Relaxed structures: W5Mo7

In W5Mo7, one W atom in 15 (next to 6 Mo and 2 W) was replaced by Mn or Nb. All runs used one cell of 36 atoms, in which the atoms and the lattice relaxed.

W5Mo7 (C2/m), relaxed in r2SCAN+rVV10:
{"group": "C2/m", "cell": {"a": 13.342, "b": 3.146, "c": 8.935, "beta": 90.02}, "sites": [["Mo", "2c", 0, 0, 0.5], ["Mo", "4i", 0, 0.5, 0.2502], ["Mo", "4i", 0.1666, 0.5, 0.9998], ["Mo", "4i", 0.1667, 0, 0.7502], ["W", "2a", 0, 0, 0], ["W", "4i", 0.1666, 0.5, 0.5004], ["W", "4i", 0.1666, 0, 0.2496]]}

Mn substituting for W (next to 6 Mo and 2 W) in W5Mo7 (C2/m), 1 in 15, spin-polarized, relaxed in r2SCAN:
36
Lattice="-6.6898 4.7281 -0.0001 6.6898 4.7281 0.0001 0.003 0 -8.9205" pbc="T T T"
W 0.004 0.001 -8.919
Mo -2.227 1.576 -8.918
W 0.021 3.152 -8.9
Mo 4.448 3.152 -8.901
Mo -2.227 4.728 -8.918
W 0.004 6.303 -8.919
Mo -0.001 1.574 -6.689
Mo -2.224 3.152 -6.694
Mn 2.23 3.152 -6.685
W -4.459 4.746 -6.695
Mo -0.001 4.73 -6.689
Mo 4.466 4.73 -6.694
Mo -2.224 6.302 -6.695
W 2.231 6.286 -6.694
Mo -0.001 7.88 -6.689
Mo 0.004 0.001 -4.461
W -4.459 3.152 -4.459
Mo 0.014 3.152 -4.478
W 4.448 3.152 -4.481
W -2.229 4.729 -4.465
W 2.231 4.731 -4.453
W -4.458 6.302 -4.453
Mo 0.004 6.303 -4.461
W 4.46 6.303 -4.465
Mo -0.002 1.575 -2.232
W -2.223 3.152 -2.226
Mo 2.23 3.152 -2.228
Mo -4.459 4.727 -2.226
Mo -0.002 4.729 -2.232
W 4.464 4.729 -2.227
W -2.226 6.304 -2.227
Mo 2.23 6.305 -2.226
Mo -0.005 7.88 -2.231
Mo -4.461 3.152 -0.001
Mo 2.23 4.733 -0.01
Mo -4.46 6.3 -0.01

Mn substituting for W (next to 6 Mo and 2 W) in W5Mo7 (C2/m), 1 in 15, spin-polarized, relaxed in PBEsol:
36
Lattice="-6.6402 4.697 -0.0008 6.6402 4.697 0.0008 0.0021 0 -8.8656" pbc="T T T"
W 0.003 0.003 -8.86
Mo 2.216 1.572 -8.858
Mo -2.211 4.699 -8.859
Mo 2.216 4.69 -8.858
W 0.003 6.26 -8.86
Mo 4.429 6.26 -8.859
W 0.021 3.131 -8.847
Mo 4.411 3.131 -8.845
Mo -2.204 3.131 -6.654
W -4.426 4.715 -6.656
Mo 4.417 4.687 -6.654
W 2.214 6.245 -6.655
Mo -2.224 6.273 -6.654
Mo 0.014 1.575 -6.648
Mn 2.212 3.131 -6.638
Mo 0.014 4.688 -6.648
Mo -0.005 7.828 -6.649
Mo 0.015 3.131 -4.451
W 4.416 3.131 -4.452
Mo 0.002 0.003 -4.438
W 2.212 1.573 -4.441
W -2.211 4.7 -4.443
W 2.212 4.689 -4.441
Mo 0.002 6.26 -4.438
W 4.429 6.26 -4.442
W 2.212 7.828 -4.431
Mo 0.002 1.566 -2.217
W -2.206 3.131 -2.212
Mo 2.213 3.131 -2.214
Mo -4.427 4.697 -2.213
Mo 0.002 4.697 -2.217
W 4.427 4.697 -2.212
W -2.214 6.263 -2.212
Mo 2.213 6.263 -2.212
Mo -0.006 7.828 -2.216
Mo -4.427 3.131 -0.002

Mn substituting for W (next to 6 Mo and 2 W) in W5Mo7 (C2/m), 1 in 15, spin-polarized, relaxed in r2SCAN+rVV10:
36
Lattice="-6.6728 4.7163 -0.0001 6.6728 4.7163 0.0001 0.003 0 -8.8985" pbc="T T T"
W 0.004 0.001 -8.897
Mo -2.221 1.572 -8.895
W 0.021 3.144 -8.879
Mo 4.435 3.144 -8.879
Mo -2.221 4.716 -8.895
W 0.004 6.287 -8.897
Mo 0 1.571 -6.672
Mo -2.218 3.144 -6.677
Mn 2.224 3.144 -6.668
W -4.447 4.734 -6.678
Mo 0 4.717 -6.672
Mo 4.453 4.717 -6.678
Mo -2.22 6.288 -6.678
W 2.225 6.27 -6.678
Mo -0.001 7.86 -6.672
Mo 0.003 0.001 -4.45
Mo 0.015 3.144 -4.467
W 4.437 3.144 -4.47
W -2.223 4.717 -4.455
Mo 0.003 6.287 -4.45
W 4.449 6.287 -4.454
W -4.448 3.144 -4.448
W 2.225 4.718 -4.443
W -4.447 6.287 -4.443
Mo -0.002 1.571 -2.227
W -2.217 3.144 -2.221
Mo 2.224 3.144 -2.223
Mo -4.448 4.715 -2.221
Mo -0.002 4.717 -2.227
W 4.452 4.717 -2.221
W -2.22 6.288 -2.221
Mo 2.224 6.29 -2.221
Mo -0.005 7.86 -2.226
Mo -4.449 3.144 -0.001
Mo 2.224 4.72 -0.009
Mo -4.449 6.284 -0.009

Nb substituting for W (next to 6 Mo and 2 W) in W5Mo7 (C2/m), 1 in 15, relaxed in r2SCAN:
36
Lattice="-6.6949 4.7387 -0.0002 6.6949 4.7387 0.0002 0.0029 0 -8.9539" pbc="T T T"
Mo -0.011 1.57 -6.714
Mo -2.231 3.159 -6.717
Nb 2.233 3.159 -6.727
W -4.462 4.733 -6.718
Mo -0.011 4.748 -6.714
Mo 4.48 4.748 -6.717
Mo -2.215 6.309 -6.717
W 2.233 6.324 -6.718
Mo 0.004 7.898 -6.713
W -2.23 1.581 -4.477
W -4.463 3.159 -4.475
Mo -0.005 3.159 -4.471
Mo -6.692 4.738 -4.474
W -2.23 4.738 -4.477
W 2.232 4.747 -4.46
W -4.462 6.31 -4.46
Mo 0.003 6.319 -4.474
W -2.224 7.898 -4.476
Mo -0.004 1.58 -2.24
W -2.236 3.159 -2.235
Mo 2.233 3.159 -2.235
Mo -4.463 4.742 -2.236
Mo -0.004 4.738 -2.24
W 4.469 4.738 -2.235
W -2.226 6.319 -2.235
Mo 2.232 6.315 -2.236
Mo 0.005 7.898 -2.241
Mo -2.233 1.58 -0.001
Mo -4.464 3.159 0
W -0.009 3.159 -0.007
W -6.693 4.738 -0.003
Mo -2.233 4.738 -0.001
Mo 2.23 4.747 -0.014
Mo -4.465 6.31 -0.015
W 0.001 6.319 -0.003
Mo -2.221 7.898 -0.005

Nb substituting for W (next to 6 Mo and 2 W) in W5Mo7 (C2/m), 1 in 15, relaxed in PBEsol:
36
Lattice="-6.6542 4.7123 -0.0004 6.6542 4.7123 0.0004 0.0026 0 -8.9004" pbc="T T T"
Mo -0.01 1.563 -6.675
Mo -2.216 3.142 -6.678
Nb 2.219 3.142 -6.687
W -4.435 4.707 -6.68
Mo -0.01 4.72 -6.675
Mo 4.452 4.721 -6.678
Mo -2.203 6.275 -6.678
W 2.219 6.288 -6.679
Mo 0.003 7.854 -6.674
W -2.216 1.572 -4.451
W -2.216 4.712 -4.451
Mo -0.004 3.142 -4.444
Mo -6.651 4.711 -4.448
W 2.217 4.719 -4.435
W -4.437 6.276 -4.435
Mo 0.003 6.284 -4.447
W -2.209 7.854 -4.449
W 2.217 7.854 -4.447
Mo -0.003 1.571 -2.226
W -2.223 3.142 -2.221
Mo 2.218 3.142 -2.221
Mo -4.436 4.715 -2.222
Mo -0.003 4.712 -2.226
W 4.441 4.711 -2.22
W -2.213 6.284 -2.22
Mo 2.218 6.28 -2.221
Mo 0.006 7.854 -2.226
Mo -2.219 1.571 -0.001
Mo -4.437 3.142 -0.001
W -0.008 3.142 -0.006
W -6.653 4.712 -0.003
Mo -2.219 4.712 -0.001
Mo 2.217 4.719 -0.013
Mo -4.437 6.276 -0.013
W 0.002 6.284 -0.002
Mo -2.209 7.854 -0.004

Nb substituting for W (next to 6 Mo and 2 W) in W5Mo7 (C2/m), 1 in 15, relaxed in r2SCAN+rVV10:
36
Lattice="-6.6791 4.7275 -0.0002 6.6791 4.7275 0.0002 0.0028 0 -8.9328" pbc="T T T"
Mo -0.011 1.567 -6.698
Mo -2.225 3.152 -6.701
Nb 2.228 3.152 -6.711
W -4.451 4.721 -6.703
Mo -0.011 4.737 -6.698
Mo 4.469 4.737 -6.701
Mo -2.21 6.294 -6.701
W 2.228 6.309 -6.702
Mo 0.004 7.879 -6.697
W -2.225 1.577 -4.467
W -4.452 3.152 -4.464
Mo -0.005 3.152 -4.46
Mo -6.676 4.726 -4.463
W -2.225 4.727 -4.467
Mo 0.003 6.304 -4.463
W -2.218 7.879 -4.465
W 2.227 4.735 -4.45
W -4.452 6.296 -4.45
Mo -0.004 1.576 -2.235
W -2.23 3.152 -2.23
Mo 2.227 3.152 -2.23
Mo -4.452 4.73 -2.23
Mo -0.004 4.727 -2.235
W 4.458 4.727 -2.229
W -2.221 6.304 -2.23
Mo 2.227 6.3 -2.23
Mo 0.005 7.879 -2.235
Mo -2.228 1.577 -0.001
Mo -4.453 3.152 0
W -0.009 3.152 -0.007
W -6.678 4.727 -0.003
Mo -2.228 4.727 -0.001
Mo 2.225 4.736 -0.014
Mo -4.454 6.295 -0.014
W 0.001 6.304 -0.003
Mo -2.216 7.879 -0.005
